Relaxed structures: Mg6GaSb

In Mg6GaSb, one Sb atom in 4 was replaced by Si, Sn or Bi. All runs used one cell of 32 atoms, in which the atoms and the lattice relaxed.

Si substituting for Sb in Mg6GaSb (Pmm2), 1 in 4, relaxed in r2SCAN:
{"group": "Imm2", "cell": {"a": 10.02, "b": 12.225, "c": 11.056}, "sites": [["Ga", "8e", 0.2486, 0.2502, 0.8353], ["Mg", "4c", 0.2377, 0, 0.8238], ["Mg", "4c", 0.2456, 0.5, 0.8288], ["Mg", "4d", 0, 0.1271, 0.9175], ["Mg", "4d", 0, 0.1274, 0.4228], ["Mg", "4d", 0, 0.2414, 0.6788], ["Mg", "4d", 0, 0.2493, 0.1778], ["Mg", "4d", 0, 0.3695, 0.9199], ["Mg", "4d", 0, 0.3701, 0.4158], ["Mg", "8e", 0.2455, 0.1247, 0.5809], ["Mg", "8e", 0.2494, 0.1294, 0.0778], ["Sb", "2a", 0, 0, 0.1747], ["Sb", "2b", 0, 0.5, 0.1722], ["Sb", "2b", 0, 0.5, 0.6568], ["Si", "2a", 0, 0, 0.65]]}

Si substituting for Sb in Mg6GaSb (Pmm2), 1 in 4, relaxed in PBEsol:
{"group": "Imm2", "cell": {"a": 10.057, "b": 12.211, "c": 11.008}, "sites": [["Ga", "8e", 0.2486, 0.2502, 0.8363], ["Mg", "4c", 0.2378, 0, 0.8241], ["Mg", "4c", 0.2454, 0.5, 0.8291], ["Mg", "4d", 0, 0.1266, 0.9166], ["Mg", "4d", 0, 0.1269, 0.4223], ["Mg", "4d", 0, 0.2417, 0.6781], ["Mg", "4d", 0, 0.2494, 0.177], ["Mg", "4d", 0, 0.3699, 0.9192], ["Mg", "4d", 0, 0.3701, 0.4152], ["Mg", "8e", 0.2454, 0.1248, 0.5817], ["Mg", "8e", 0.2492, 0.1295, 0.0785], ["Sb", "2a", 0, 0, 0.1747], ["Sb", "2b", 0, 0.5, 0.1721], ["Sb", "2b", 0, 0.5, 0.6554], ["Si", "2a", 0, 0, 0.6492]]}

Sn substituting for Sb in Mg6GaSb (Pmm2), 1 in 4, relaxed in r2SCAN:
{"group": "Imm2", "cell": {"a": 10.09, "b": 12.37, "c": 11.041}, "sites": [["Ga", "8e", 0.2496, 0.2502, 0.8343], ["Mg", "4c", 0.2479, 0, 0.8291], ["Mg", "4c", 0.249, 0.5, 0.8303], ["Mg", "4d", 0, 0.1292, 0.9161], ["Mg", "4d", 0, 0.1309, 0.4182], ["Mg", "4d", 0, 0.2495, 0.1765], ["Mg", "4d", 0, 0.25, 0.6767], ["Mg", "4d", 0, 0.3697, 0.9183], ["Mg", "4d", 0, 0.3713, 0.417], ["Mg", "8e", 0.2494, 0.1285, 0.5801], ["Mg", "8e", 0.2496, 0.1278, 0.0785], ["Sb", "2a", 0, 0, 0.1699], ["Sb", "2b", 0, 0.5, 0.167], ["Sb", "2b", 0, 0.5, 0.6672], ["Sn", "2a", 0, 0, 0.6601]]}

Sn substituting for Sb in Mg6GaSb (Pmm2), 1 in 4, relaxed in PBEsol:
{"group": "Imm2", "cell": {"a": 10.124, "b": 12.37, "c": 10.983}, "sites": [["Ga", "8e", 0.2497, 0.2501, 0.8352], ["Mg", "4c", 0.2481, 0, 0.8293], ["Mg", "4c", 0.249, 0.5, 0.8308], ["Mg", "4d", 0, 0.1289, 0.9156], ["Mg", "4d", 0, 0.1305, 0.4174], ["Mg", "4d", 0, 0.2495, 0.1756], ["Mg", "4d", 0, 0.2499, 0.6759], ["Mg", "4d", 0, 0.37, 0.9175], ["Mg", "4d", 0, 0.3714, 0.4163], ["Mg", "8e", 0.2494, 0.1284, 0.5809], ["Mg", "8e", 0.2496, 0.128, 0.0794], ["Sb", "2a", 0, 0, 0.1697], ["Sb", "2b", 0, 0.5, 0.1658], ["Sb", "2b", 0, 0.5, 0.666], ["Sn", "2a", 0, 0, 0.6599]]}

Bi substituting for Sb in Mg6GaSb (Pmm2), 1 in 4, relaxed in r2SCAN:
{"group": "Imm2", "cell": {"a": 10.139, "b": 12.464, "c": 11.033}, "sites": [["Bi", "2a", 0, 0, 0.6612], ["Ga", "8e", 0.2496, 0.2495, 0.8326], ["Mg", "4c", 0.2484, 0.5, 0.3314], ["Mg", "4c", 0.2499, 0.5, 0.8313], ["Mg", "4d", 0, 0.1311, 0.919], ["Mg", "4d", 0, 0.1331, 0.4151], ["Mg", "4d", 0, 0.2501, 0.1757], ["Mg", "4d", 0, 0.2531, 0.6758], ["Mg", "4d", 0, 0.3701, 0.9169], ["Mg", "4d", 0, 0.3709, 0.4177], ["Mg", "8e", 0.2472, 0.3692, 0.0789], ["Mg", "8e", 0.2499, 0.1274, 0.0804], ["Sb", "2a", 0, 0, 0.1701], ["Sb", "2b", 0, 0.5, 0.1663], ["Sb", "2b", 0, 0.5, 0.6692]]}

Bi substituting for Sb in Mg6GaSb (Pmm2), 1 in 4, relaxed in PBEsol:
{"group": "Imm2", "cell": {"a": 10.15, "b": 12.503, "c": 10.96}, "sites": [["Bi", "2a", 0, 0, 0.6608], ["Ga", "8e", 0.2496, 0.2495, 0.8336], ["Mg", "4c", 0.2485, 0.5, 0.332], ["Mg", "4c", 0.2498, 0.5, 0.832], ["Mg", "4d", 0, 0.1311, 0.9182], ["Mg", "4d", 0, 0.133, 0.414], ["Mg", "4d", 0, 0.2502, 0.1747], ["Mg", "4d", 0, 0.253, 0.675], ["Mg", "4d", 0, 0.3704, 0.9162], ["Mg", "4d", 0, 0.3708, 0.4167], ["Mg", "8e", 0.2472, 0.3692, 0.0799], ["Mg", "8e", 0.2498, 0.1277, 0.0814], ["Sb", "2a", 0, 0, 0.1689], ["Sb", "2b", 0, 0.5, 0.1661], ["Sb", "2b", 0, 0.5, 0.6675]]}
